Relaxed structures from a DFT study of interstitial Cr in HfO2 (P21/c)

They can include metastable forms and reference structures, such as a clean host or a free molecule. Learned potentials proposed many of the starting structures, and made any amorphous part.

A periodic cell (CrHf24O48, charge +3, net moment 3 μB), relaxed in DD-RSH-CAM:
73
Lattice="5.9776 -5.1817 -5.2301 5.9776 5.1817 -5.2301 3.3847 0 10.4407" pbc="T T T"
O 8.473 0.896 -7.024
Hf 10.126 -0.229 -6.699
Hf 7.247 -2.711 -6.338
Hf 7.312 2.398 -6.338
O 8.991 -1.742 -5.99
O 10.876 1.218 -5.298
O 6.237 -1.222 -5.167
O 11.322 -1.338 -5.115
O 6.369 4.039 -5.115
O 8.124 1.77 -4.454
O 8.015 -3.522 -4.405
Hf 9.802 -2.355 -4.091
Hf 9.879 2.721 -4.134
Hf 6.991 0.238 -3.773
Hf 12.03 0.177 -3.688
Hf 6.635 -4.947 -3.512
O 8.65 -0.855 -3.438
O 5.379 1.335 -2.738
O 10.46 1.318 -2.713
O 5.224 -3.806 -2.648
O 5.932 -1.392 -2.612
O 10.93 -1.337 -2.493
O 5.756 3.857 -2.477
O 7.601 -4.359 -1.791
Hf 4.514 -0.266 -1.778
O 7.623 0.842 -1.835
O 12.758 0.864 -1.827
O 2.52 0.819 -1.713
Hf 9.361 -0.216 -1.513
Hf 14.472 -0.189 -1.548
Hf 6.539 2.416 -1.108
Hf 6.499 -2.817 -1.034
O 8.198 3.44 -0.882
O 8.215 -1.754 -0.815
O 3.112 -1.585 -0.779
O 9.989 1.259 -0.12
Cr 2.738 0.101 0.033
O 4.527 1.012 -0.027
O 5.452 -1.313 0.06
O 10.501 -1.252 0.109
O 7.084 1.725 0.74
O 7.223 -3.482 0.812
O 12.299 1.734 0.773
Hf 8.926 -2.37 1.078
Hf 8.91 2.786 1.069
Hf 6.023 0.17 1.549
Hf 11.138 0.223 1.502
O 2.654 -0.777 1.708
O 7.746 -0.856 1.798
O 12.866 -0.849 1.818
O 7.758 4.288 1.804
O 9.613 -3.834 2.509
O 4.453 1.345 2.535
O 9.563 1.354 2.478
O 4.905 -1.339 2.7
O 10.041 -1.306 2.696
O 10.066 3.856 2.705
O 6.761 0.886 3.398
Hf 3.403 -0.166 3.706
Hf 8.474 -0.173 3.672
Hf 5.594 -2.812 4.133
Hf 5.607 2.394 4.154
O 7.301 -1.705 4.391
O 7.368 3.46 4.442
O 9.106 -3.887 5.135
O 4.058 1.253 5.128
O 9.185 1.315 5.092
O 4.478 -1.253 5.334
O 6.351 1.721 6.068
Hf 8.039 -2.388 6.225
Hf 8.026 2.807 6.287
Hf 5.143 0.191 6.745
O 6.91 -0.863 7.006

A periodic cell (CrHf24O48, charge +2, net moment 4 μB), relaxed in DD-RSH-CAM:
73
Lattice="5.9776 -5.1817 -5.2301 5.9776 5.1817 -5.2301 3.3847 0 10.4407" pbc="T T T"
O 8.472 0.884 -7.029
Hf 10.142 -0.218 -6.705
Hf 7.275 -2.735 -6.328
Hf 7.31 2.383 -6.332
O 9.008 -1.73 -5.999
O 10.87 1.251 -5.31
O 6.243 -1.246 -5.161
O 11.335 -1.271 -5.1
O 6.216 3.944 -5.081
O 8.108 1.751 -4.456
O 8.03 -3.481 -4.386
Hf 9.811 -2.35 -4.118
Hf 9.851 2.74 -4.142
Hf 6.975 0.226 -3.772
Hf 12.033 0.195 -3.69
Hf 6.649 -4.984 -3.533
O 8.655 -0.849 -3.439
O 5.385 1.327 -2.787
O 5.232 -3.815 -2.663
O 10.457 1.322 -2.723
O 5.914 -1.383 -2.593
O 10.922 -1.342 -2.499
O 5.746 3.844 -2.456
O 7.587 -4.35 -1.79
O 7.621 0.847 -1.831
O 12.754 0.869 -1.818
Hf 4.497 -0.227 -1.738
O 2.579 0.859 -1.746
Hf 9.354 -0.212 -1.52
Hf 14.452 -0.21 -1.533
Hf 6.491 -2.811 -1.05
Hf 6.491 2.378 -1.076
O 8.203 -1.744 -0.817
O 3.093 -1.641 -0.805
O 8.19 3.453 -0.836
O 4.873 1.216 -0.147
O 10.007 1.261 -0.129
Cr 2.679 0.067 0.043
O 5.407 -1.271 0.057
O 10.487 -1.256 0.107
O 7.209 -3.463 0.811
O 7.188 1.733 0.785
O 12.305 1.732 0.777
Hf 8.925 -2.377 1.076
Hf 8.923 2.8 1.07
Hf 6.042 0.204 1.512
Hf 11.139 0.221 1.501
O 7.749 -0.861 1.787
O 12.86 -0.855 1.814
O 2.59 -0.838 1.756
O 7.767 4.309 1.813
O 9.618 -3.837 2.513
O 4.445 1.325 2.479
O 9.575 1.35 2.476
O 4.903 -1.339 2.693
O 10.044 -1.317 2.701
O 10.069 3.865 2.732
O 6.752 0.873 3.39
Hf 3.374 -0.196 3.693
Hf 8.471 -0.186 3.667
Hf 5.595 -2.802 4.13
Hf 5.589 2.376 4.136
O 7.314 -1.717 4.39
O 7.309 3.453 4.419
O 9.129 -3.919 5.139
O 4.028 1.245 5.109
O 9.171 1.275 5.073
O 4.505 -1.245 5.335
O 6.326 1.71 6.034
Hf 8.042 -2.387 6.241
Hf 8.016 2.8 6.282
Hf 5.16 0.197 6.754
O 6.92 -0.861 7.004

A periodic cell (CrHf24O48, charge +1, net moment 3 μB), relaxed in DD-RSH-CAM:
73
Lattice="5.9776 -5.1817 -5.2301 5.9776 5.1817 -5.2301 3.3847 0 10.4407" pbc="T T T"
O 8.471 0.866 -7.035
Hf 10.169 -0.21 -6.724
Hf 7.279 -2.739 -6.319
Hf 7.303 2.363 -6.325
O 9.022 -1.724 -6.017
O 10.871 1.259 -5.32
O 6.242 -1.253 -5.146
O 11.349 -1.245 -5.111
O 6.193 3.904 -5.095
O 8.057 -3.444 -4.398
O 8.094 1.733 -4.446
Hf 9.814 -2.354 -4.137
Hf 9.84 2.743 -4.146
Hf 6.949 0.215 -3.744
Hf 12.03 0.203 -3.696
Hf 6.72 -4.985 -3.577
O 8.65 -0.847 -3.433
O 5.379 1.338 -2.769
O 5.239 -3.811 -2.674
O 10.46 1.324 -2.726
O 5.901 -1.371 -2.565
O 10.923 -1.341 -2.501
O 5.756 3.843 -2.467
O 7.605 -4.334 -1.791
O 2.552 0.87 -1.767
O 7.635 0.861 -1.826
O 12.757 0.87 -1.818
Hf 4.423 -0.199 -1.669
Hf 9.356 -0.213 -1.526
Hf 14.458 -0.215 -1.527
Hf 6.473 -2.801 -1.07
Hf 6.49 2.386 -1.082
O 3.073 -1.711 -0.82
O 8.195 -1.734 -0.813
O 8.196 3.466 -0.822
O 4.926 1.28 -0.135
O 10.014 1.261 -0.129
Cr 2.6 0.016 0.009
O 5.397 -1.262 0.08
O 10.484 -1.257 0.107
O 7.206 -3.46 0.805
O 7.217 1.729 0.789
O 12.309 1.73 0.783
Hf 8.921 -2.377 1.075
Hf 8.929 2.806 1.073
Hf 6.039 0.216 1.506
Hf 11.142 0.219 1.503
O 2.612 -0.865 1.77
O 7.745 -0.865 1.791
O 12.857 -0.862 1.807
O 7.765 4.311 1.814
O 9.605 -3.84 2.504
O 4.451 1.325 2.478
O 9.575 1.344 2.477
O 4.921 -1.337 2.702
O 10.041 -1.32 2.704
O 10.068 3.86 2.732
O 6.757 0.874 3.391
Hf 3.38 -0.199 3.694
Hf 8.47 -0.199 3.672
Hf 5.602 -2.802 4.131
Hf 5.589 2.376 4.133
O 7.316 -1.718 4.4
O 7.296 3.457 4.418
O 9.127 -3.916 5.122
O 4.027 1.25 5.106
O 9.155 1.25 5.084
O 4.513 -1.248 5.334
O 6.325 1.711 6.027
Hf 8.054 -2.383 6.272
Hf 8.026 2.799 6.29
Hf 5.161 0.199 6.747
O 6.912 -0.856 7.004

A periodic cell (CrHf24O48, net moment 2 μB), relaxed in DD-RSH-CAM:
73
Lattice="5.9776 -5.1817 -5.2301 5.9776 5.1817 -5.2301 3.3847 0 10.4407" pbc="T T T"
O 8.448 0.843 -7.027
Hf 10.153 -0.228 -6.712
Hf 7.248 -2.84 -6.278
Hf 7.29 2.349 -6.328
O 9.007 -1.735 -6.001
O 10.86 1.251 -5.309
O 6.214 -1.255 -5.143
O 11.348 -1.247 -5.103
O 6.177 3.86 -5.079
O 8.085 1.718 -4.454
O 8.045 -3.461 -4.385
Hf 9.821 2.757 -4.153
Hf 9.8 -2.354 -4.15
Hf 6.929 0.202 -3.755
Hf 12.035 0.206 -3.681
Hf 6.685 -4.97 -3.613
O 8.637 -0.858 -3.429
O 5.394 1.344 -2.786
O 10.452 1.325 -2.726
O 5.213 -3.808 -2.646
O 5.895 -1.374 -2.568
O 10.913 -1.342 -2.504
O 5.739 3.848 -2.465
O 7.594 -4.322 -1.816
O 2.64 0.918 -1.839
O 7.634 0.866 -1.835
O 12.761 0.889 -1.82
Hf 4.402 -0.18 -1.676
Hf 9.342 -0.216 -1.531
Hf 14.509 -0.194 -1.509
Hf 6.45 -2.806 -1.073
Hf 6.486 2.387 -1.094
O 3.068 -1.733 -0.837
O 8.177 -1.726 -0.809
O 8.181 3.478 -0.824
Cr 2.534 0.002 -0.053
O 4.94 1.286 -0.143
O 9.992 1.255 -0.135
O 5.391 -1.268 0.082
O 10.475 -1.259 0.101
O 7.208 -3.477 0.79
O 7.221 1.72 0.776
O 12.253 1.749 0.807
Hf 8.917 -2.379 1.075
Hf 8.924 2.813 1.073
Hf 6.03 0.216 1.496
Hf 11.121 0.206 1.51
O 2.578 -0.866 1.745
O 7.716 -0.888 1.795
O 12.836 -0.869 1.814
O 7.761 4.299 1.829
O 9.579 -3.865 2.489
O 4.445 1.324 2.464
O 9.559 1.335 2.473
O 4.896 -1.333 2.7
O 10.009 -1.347 2.696
O 10.081 3.845 2.72
O 6.759 0.882 3.37
Hf 3.358 -0.19 3.676
Hf 8.466 -0.227 3.674
Hf 5.587 -2.807 4.135
Hf 5.6 2.378 4.121
O 7.274 -1.697 4.417
O 7.293 3.471 4.422
O 9.142 1.236 5.075
O 4.02 1.259 5.086
O 8.957 -3.883 5.192
O 4.492 -1.239 5.328
O 6.322 1.702 5.992
Hf 8.028 -2.376 6.296
Hf 8.009 2.8 6.294
Hf 5.159 0.209 6.739
O 6.89 -0.844 7.003

A periodic cell (CrHf24O48, charge -1, net moment 1 μB), relaxed in DD-RSH-CAM:
73
Lattice="5.9776 -5.1817 -5.2301 5.9776 5.1817 -5.2301 3.3847 0 10.4407" pbc="T T T"
O 8.44 0.846 -7.026
Hf 10.157 -0.214 -6.703
Hf 7.257 -2.849 -6.27
Hf 7.288 2.351 -6.315
O 9.005 -1.73 -6.007
O 10.87 1.258 -5.315
O 6.216 -1.254 -5.16
O 11.348 -1.227 -5.098
O 6.124 3.842 -5.073
O 8.08 1.737 -4.46
O 8.051 -3.443 -4.375
Hf 9.805 -2.348 -4.148
Hf 6.932 0.211 -3.769
Hf 12.022 0.231 -3.685
Hf 6.688 -4.995 -3.616
O 8.655 -0.831 -3.447
O 5.4 1.342 -2.79
O 5.196 -3.808 -2.651
O 10.464 1.35 -2.721
O 5.916 -1.38 -2.601
O 10.915 -1.338 -2.504
O 5.707 3.841 -2.448
O 7.595 -4.336 -1.816
O 2.653 0.906 -1.81
O 7.634 0.856 -1.837
O 12.765 0.897 -1.817
Hf 4.424 -0.189 -1.64
Hf 9.35 -0.21 -1.538
Hf 14.497 -0.204 -1.502
Hf 6.456 -2.809 -1.1
Hf 6.495 2.386 -1.102
O 3.059 -1.727 -0.852
O 8.224 -1.757 -0.841
O 8.18 3.483 -0.794
O 4.968 1.341 -0.16
O 9.986 1.257 -0.132
O 5.556 -1.296 0.017
Cr 2.585 0.012 0.006
O 10.481 -1.253 0.104
O 7.228 -3.493 0.781
O 7.219 1.711 0.776
O 12.256 1.743 0.805
Hf 3.858 -2.331 1.03
Hf 8.916 -2.378 1.066
Hf 8.904 2.806 1.085
Hf 5.967 0.194 1.469
Hf 11.118 0.207 1.51
O 2.482 -0.908 1.812
O 7.71 -0.9 1.787
O 12.825 -0.869 1.818
O 7.75 4.299 1.842
O 9.591 -3.873 2.497
O 4.419 1.336 2.473
O 9.554 1.33 2.475
O 10.01 -1.355 2.694
O 4.909 -1.314 2.703
O 10.074 3.841 2.729
O 6.746 0.882 3.361
Hf 3.343 -0.196 3.675
Hf 8.449 -0.23 3.654
Hf 5.577 -2.807 4.134
Hf 5.586 2.366 4.115
O 7.263 -1.69 4.423
O 7.269 3.469 4.425
O 4.025 1.242 5.094
O 9.131 1.227 5.068
O 8.956 -3.879 5.172
O 4.493 -1.251 5.341
O 6.312 1.693 5.998
Hf 8.039 -2.376 6.294
Hf 7.992 2.793 6.307
Hf 5.165 0.19 6.755
O 6.9 -0.85 7.022

A periodic cell (CrHf24O48, charge -2, net moment 2 μB), relaxed in DD-RSH-CAM:
73
Lattice="5.9776 -5.1817 -5.2301 5.9776 5.1817 -5.2301 3.3847 0 10.4407" pbc="T T T"
O 8.427 0.786 -7.025
Hf 10.2 -0.188 -6.742
Hf 7.308 -2.789 -6.3
Hf 7.33 2.365 -6.309
O 9.034 -1.709 -6.015
O 10.903 1.247 -5.348
O 6.217 -1.224 -5.152
O 11.361 -1.21 -5.112
O 6.173 3.915 -5.112
O 8.035 1.765 -4.451
O 7.951 -3.265 -4.297
Hf 9.772 -2.229 -4.12
Hf 6.758 -4.977 -3.658
Hf 6.885 0.263 -3.729
Hf 12.003 0.261 -3.707
O 8.634 -0.724 -3.429
O 5.219 -3.82 -2.693
O 5.337 1.348 -2.744
O 10.478 1.37 -2.725
O 5.861 -1.358 -2.594
O 10.914 -1.289 -2.49
O 5.729 3.832 -2.471
O 7.597 -4.382 -1.804
O 2.511 0.886 -1.792
O 7.613 0.885 -1.807
O 12.765 0.898 -1.822
Hf 4.271 -0.253 -1.558
Hf 9.339 -0.168 -1.534
Hf 14.452 -0.219 -1.529
Hf 6.479 -2.803 -1.139
Hf 6.412 2.361 -1.053
O 3.135 -1.917 -0.985
O 8.258 -1.768 -0.871
O 8.137 3.451 -0.763
O 4.824 1.321 -0.102
O 9.989 1.259 -0.111
O 5.64 -1.347 0.007
O 10.485 -1.254 0.118
O 7.247 -3.498 0.766
Cr 3.303 0.37 0.792
O 7.167 1.709 0.797
O 12.304 1.707 0.801
Hf 3.878 -2.266 0.963
Hf 8.914 -2.383 1.068
Hf 8.862 2.789 1.101
Hf 5.931 0.152 1.517
Hf 11.132 0.205 1.52
O 7.731 -0.93 1.821
O 12.842 -0.871 1.794
O 7.72 4.3 1.835
O 2.479 -0.992 1.88
O 9.564 -3.854 2.493
O 9.553 1.323 2.484
O 4.392 1.393 2.522
O 10.045 -1.352 2.716
O 10.028 3.847 2.738
O 4.946 -1.327 2.821
O 6.742 0.874 3.413
Hf 3.34 -0.255 3.739
Hf 8.451 -0.218 3.669
Hf 5.577 -2.81 4.149
Hf 5.569 2.37 4.129
O 7.292 -1.717 4.425
O 7.272 3.467 4.42
O 9.113 -3.916 5.087
O 4.031 1.222 5.118
O 9.097 1.26 5.091
O 4.46 -1.279 5.376
O 6.308 1.719 6.021
Hf 8.059 -2.362 6.292
Hf 8.026 2.794 6.303
Hf 5.151 0.2 6.771
O 6.854 -0.881 6.986

A periodic cell (CrHf24O48, net moment 2 μB), relaxed in DD-RSH-CAM:
73
Lattice="5.9776 -5.1817 -5.2301 5.9776 5.1817 -5.2301 3.3847 0 10.4407" pbc="T T T"
O 8.438 0.84 -7.019
Hf 10.159 -0.21 -6.722
Hf 7.264 -2.775 -6.308
Hf 7.289 2.363 -6.316
O 9.016 -1.741 -6.03
O 10.86 1.256 -5.311
O 6.227 -1.258 -5.158
O 11.34 -1.239 -5.109
O 6.133 3.874 -5.087
O 8.051 -3.449 -4.405
O 8.071 1.741 -4.439
Hf 9.798 -2.365 -4.153
Hf 9.824 2.774 -4.162
Hf 6.928 0.208 -3.748
Hf 12.019 0.208 -3.694
Hf 6.685 -4.981 -3.59
O 8.651 -0.84 -3.45
O 5.383 1.345 -2.779
O 5.186 -3.808 -2.658
O 10.45 1.335 -2.73
O 5.925 -1.375 -2.583
O 10.912 -1.343 -2.506
O 5.726 3.835 -2.461
O 7.585 -4.334 -1.803
O 2.571 0.868 -1.777
O 7.632 0.857 -1.831
O 12.742 0.869 -1.813
Hf 4.426 -0.203 -1.648
Hf 9.344 -0.215 -1.536
Hf 14.46 -0.217 -1.517
Hf 6.447 -2.799 -1.089
Hf 6.493 2.392 -1.1
O 3.058 -1.733 -0.832
O 8.198 -1.744 -0.825
O 8.192 3.472 -0.816
O 4.976 1.307 -0.152
O 9.998 1.258 -0.133
Cr 2.568 0 -0.003
O 5.455 -1.283 0.072
O 10.474 -1.259 0.104
O 7.202 -3.47 0.799
O 7.22 1.727 0.788
O 12.276 1.741 0.795
Hf 8.907 -2.382 1.069
Hf 8.917 2.805 1.075
Hf 6.011 0.214 1.489
Hf 11.127 0.214 1.508
O 2.561 -0.869 1.769
O 7.73 -0.87 1.784
O 12.838 -0.86 1.803
O 7.756 4.31 1.819
O 9.593 -3.852 2.503
O 4.429 1.328 2.475
O 9.56 1.341 2.477
O 4.902 -1.332 2.699
O 10.023 -1.337 2.702
O 10.064 3.852 2.727
O 6.739 0.871 3.381
Hf 3.352 -0.192 3.676
Hf 8.453 -0.209 3.665
Hf 5.587 -2.802 4.133
Hf 5.577 2.374 4.127
O 7.292 -1.712 4.403
O 7.272 3.454 4.413
O 9.042 -3.9 5.128
O 4.013 1.244 5.099
O 9.132 1.238 5.08
O 4.503 -1.245 5.332
O 6.304 1.707 6.017
Hf 8.047 -2.385 6.289
Hf 8.002 2.789 6.301
Hf 5.164 0.191 6.755
O 6.907 -0.851 7.006

A periodic cell (CrHf24O48, charge -2, net moment 2 μB), relaxed in DD-RSH-CAM:
73
Lattice="5.9776 -5.1817 -5.2301 5.9776 5.1817 -5.2301 3.3847 0 10.4407" pbc="T T T"
O 8.421 0.774 -7.018
Hf 10.21 -0.183 -6.745
Hf 7.312 -2.788 -6.276
Hf 7.324 2.353 -6.315
O 9.039 -1.72 -6.04
O 10.901 1.257 -5.347
O 6.202 -1.218 -5.156
O 11.37 -1.2 -5.124
O 6.183 3.915 -5.126
O 8.02 1.778 -4.451
O 7.874 -3.209 -4.265
Hf 9.768 -2.269 -4.136
Hf 6.884 0.254 -3.723
Hf 11.994 0.259 -3.712
O 8.637 -0.723 -3.438
O 5.239 -3.827 -2.704
O 5.33 1.338 -2.734
O 10.476 1.361 -2.722
O 5.859 -1.357 -2.583
O 10.917 -1.33 -2.484
O 5.736 3.835 -2.483
O 7.591 -4.391 -1.788
O 7.615 0.881 -1.808
O 12.762 0.892 -1.815
O 2.492 0.789 -1.607
Hf 4.289 -0.273 -1.49
Hf 9.342 -0.177 -1.549
Hf 14.449 -0.223 -1.527
Hf 6.488 -2.816 -1.146
Hf 6.44 2.386 -1.072
O 3.157 -1.948 -1.006
O 8.264 -1.777 -0.872
O 8.166 3.451 -0.765
O 9.992 1.259 -0.117
O 4.873 1.352 -0.137
O 5.65 -1.351 -0.002
O 10.486 -1.252 0.121
O 7.248 -3.501 0.775
Cr 3.273 0.49 0.764
O 7.17 1.712 0.796
O 12.293 1.726 0.811
Hf 3.842 -2.231 0.952
Hf 8.917 -2.385 1.069
Hf 8.866 2.795 1.089
Hf 5.915 0.16 1.482
Hf 11.132 0.204 1.521
Hf 0.835 0.204 1.551
O 7.724 -0.915 1.804
O 12.85 -0.857 1.787
O 7.723 4.301 1.839
O 2.469 -0.986 1.907
O 9.599 -3.861 2.502
O 4.349 1.321 2.474
O 9.55 1.324 2.482
O 10.03 -1.353 2.715
O 10.034 3.842 2.729
O 4.947 -1.337 2.765
O 6.713 0.875 3.402
Hf 3.347 -0.237 3.68
Hf 8.438 -0.216 3.658
Hf 5.574 -2.807 4.141
Hf 5.568 2.367 4.145
O 7.283 -1.711 4.428
O 7.27 3.455 4.431
O 9.099 -3.918 5.088
O 4.037 1.233 5.119
O 9.089 1.262 5.088
O 4.488 -1.264 5.368
O 6.299 1.73 6.074
Hf 8.053 -2.358 6.301
Hf 8.034 2.797 6.313
Hf 5.15 0.175 6.777
O 6.873 -0.852 7.017

A periodic cell (CrHf24O48, charge -1, net moment 3 μB), relaxed in DD-RSH-CAM:
73
Lattice="5.9776 -5.1817 -5.2301 5.9776 5.1817 -5.2301 3.3847 0 10.4407" pbc="T T T"
O 8.439 0.842 -7.03
Hf 10.162 -0.2 -6.708
Hf 7.268 -2.785 -6.302
Hf 7.287 2.354 -6.31
O 9.002 -1.726 -6.025
O 10.876 1.261 -5.322
O 6.227 -1.262 -5.166
O 11.334 -1.22 -5.104
O 6.115 3.866 -5.089
O 8.075 1.742 -4.466
O 8.05 -3.442 -4.397
Hf 9.803 -2.354 -4.153
Hf 6.932 0.222 -3.766
Hf 12.002 0.234 -3.699
Hf 6.699 -5.007 -3.591
O 8.655 -0.833 -3.458
O 5.39 1.337 -2.786
O 5.188 -3.807 -2.665
O 10.471 1.356 -2.72
O 5.922 -1.375 -2.607
O 10.917 -1.334 -2.503
O 5.698 3.836 -2.45
O 7.648 0.866 -1.851
O 7.598 -4.346 -1.813
O 12.758 0.89 -1.818
O 2.579 0.863 -1.747
Hf 4.442 -0.208 -1.588
Hf 9.355 -0.209 -1.546
Hf 14.448 -0.22 -1.516
Hf 6.46 -2.808 -1.115
Hf 6.508 2.39 -1.114
O 3.059 -1.731 -0.862
O 8.241 -1.765 -0.849
O 8.184 3.491 -0.779
O 4.99 1.373 -0.184
O 9.995 1.256 -0.13
O 5.61 -1.311 0.004
O 10.482 -1.256 0.109
Cr 2.606 -0.009 0.06
O 7.23 -3.498 0.779
O 7.215 1.712 0.774
O 12.281 1.731 0.792
Hf 3.869 -2.303 1.019
Hf 8.904 -2.377 1.065
Hf 8.891 2.801 1.089
Hf 5.925 0.19 1.456
Hf 11.126 0.213 1.507
O 2.455 -0.938 1.84
O 7.708 -0.897 1.788
O 12.831 -0.867 1.805
O 7.735 4.298 1.841
O 9.604 -3.864 2.512
O 9.557 1.336 2.476
O 4.4 1.352 2.493
O 4.914 -1.31 2.717
O 10.017 -1.342 2.697
O 10.051 3.852 2.742
O 6.724 0.878 3.366
Hf 8.43 -0.217 3.643
Hf 3.352 -0.197 3.684
Hf 5.573 -2.802 4.132
Hf 5.568 2.364 4.123
O 7.275 -1.699 4.42
O 7.257 3.46 4.425
O 9.047 -3.9 5.122
O 4.022 1.235 5.107
O 9.117 1.233 5.07
O 4.5 -1.259 5.352
O 6.303 1.694 6.022
Hf 8.049 -2.373 6.289
Hf 7.994 2.783 6.307
Hf 5.17 0.176 6.766
O 6.907 -0.855 7.031
